RhAu3 (Pm-3m)

This crystal was modelled from Au (Fm-3m) by replacing 25% of the Au by Rh in an ordered pattern.

How was it computed?
The geometry is from r2SCAN (VASP, 450 eV cutoff) under symmetry constraints. Values from the hybrid HSE06 (VASP) follow a separate relaxation.

Computing times, on virtual CPUs of a shared Intel Xeon server
Method | k-points | One run
r2SCAN (VASP) | 10×10×10 | not given
SCAN+rVV10 (VASP) | 10×10×10 | not given
MS2 (GPAW) | 10×10×10 | 2.3 min on 2 CPUs
HSE06 (VASP) | 8×8×8 | not given
RPA@PBEsol (VASP) | n/a | not given
PBEsol+DMFT (w2dynamics) | 14×14×14 | not given
One run is the wall time to compute the 4-atom cell from scratch, at fixed geometry with those k-points, plus any analysis of its bands, orbitals and charges, which differs between methods. HSE06 (VASP) takes its exact exchange from every second k-point along each axis. The RPA's time for a cell covers about twenty starts of its program, on the primitive cell and several k-meshes, which count as one run. DMFT's k-points and times are for primitive cells, which can have fewer atoms, and one run covers its bands and all the iterations of its loop.

The thermal expansion is from quasi-harmonic theory to first order, for the perfect crystal. Against 74 measured crystals, r2SCAN's mean coefficient was typically 10% off, and one time in ten 30% or more. PBEsol's was no worse, at 9% and 21%. The phonons were computed in supercells, with k-meshes of their own and a smearing of 0.3 eV. The learned potential's expansion is only a rough guide: typically 10% off PBEsol's, and at times a third or more. A metal's electrons add a small part, which the learned potential leaves out. The heat capacity is that of harmonic phonons and any free electrons at the static lattice, with the work of expansion. Against 65 measured crystals, the heat capacity in r2SCAN or PBEsol was typically 1.5% off, and one time in ten 5% or more. HSE06 tends to make a metal's bands too wide and its moments too large, so a GGA is often nearer to measurement.

Where are the atoms?
data_RhAu3
_symmetry_space_group_name_H-M 'Pm-3m'
_symmetry_Int_Tables_number 221
_cell_length_a 4.048
_cell_length_b 4.048
_cell_length_c 4.048
_cell_angle_alpha 90
_cell_angle_beta 90
_cell_angle_gamma 90
loop_
_atom_site_label
_atom_site_fract_x
_atom_site_fract_y
_atom_site_fract_z
Rh1 0 0 0
Au1 0 0.5 0.5

What is known of its stability?
At 0 K, r2SCAN finds no imaginary vibration at the zone centre. In r2SCAN it is unstable against its elements. The RPA's numerical error is about 5 meV per atom in a crystal with a clear gap and 15 in one without, or at times three times that, so it doesn't resolve smaller differences. In RPA@PBEsol (VASP), at the r2SCAN geometry and so with some strain energy, this crystal's formation energy from the elements is 0.156 eV/atom, and its energy of mixing from Au and Rh in the Fm-3m structure is 153.8 meV/atom.

What does the calculation predict?
Property | r2SCAN | HSE06
Formation energy (eV/atom) | 0.159 | 0.188
Volume per atom (Å³) | 16.58 | 16.51
Mean linear thermal expansion coefficient at 300 K (10⁻⁶/K) | 14.1 | n/a
Heat capacity at constant pressure at 300 K (J/(K·mol of atoms)) | 25.9 | n/a

It has no band gap in r2SCAN, and the states at the Fermi level are mainly Rh d and Au d. It has none in HSE06 either. Dynamical mean-field theory (PBEsol+DMFT in w2dynamics; U = 4.5 eV and J = 0.67 eV on Rh d) describes the paramagnet at 600 K. Such results depend on U and J. The paramagnet is a Fermi liquid. It has a mass enhancement of 1.3 and no large unscreened d moment.